Computed properties of AuBNCl (P3m1)

The starting structure is that of ZnSe (P6_3mc), with Zn replaced by equal parts of Au and B and Se replaced by equal parts of N and Cl in one ordered arrangement.

Method
rev-vdW-DF2: plane-wave DFT (VASP), gave the structure

Computing times, on virtual CPUs of a shared server
Method | k-points | One run
rev-vdW-DF2 (VASP) | 12×12×5 | 95 s on 1 CPU
r2SCAN (VASP) | 12×12×5 | 4.2 min on 1 CPU
One run is the wall time to compute the 4-atom cell from scratch, at fixed geometry with those k-points, plus any analysis of its bands, orbitals and charges, which differs between methods.

A machine-learned potential finds that this structure, once disturbed, distorts and gains at least 686 meV per atom. The density of states is a broadened average over interpolated bands, and can be 20% or more from the value at the Fermi level itself. The orbitals' densities at the program's own Fermi level add up to more than the rev-vdW-DF2 density of states. Two such values in three are over 10% too low, and some by half. The Fermi velocity is from interpolated bands, which at times puts it 10 to 20% too low.

Structure
The crystal is trigonal (P3m1). Its primitive cell in extended XYZ format, in Å:
4
Lattice="3.1689 0 0 -1.5845 2.7444 0 0 0 6.7636" pbc="T T T"
B 0 1.83 0.584
N 0 1.83 1.872
Cl 1.584 0.915 6.163
Au 1.584 0.915 3.216

Properties
Method | Formation energy (eV/atom) | Volume per atom (Å³) | Density of states at E_F (states/eV per atom) | Mean Fermi velocity (10⁵ m/s)
rev-vdW-DF2 | 0.633 | 14.71 | 0.33 | 1.8

It has no band gap in rev-vdW-DF2, and the states at the Fermi level are mainly Au d and N p.

Stability
In rev-vdW-DF2 it is unstable against its elements.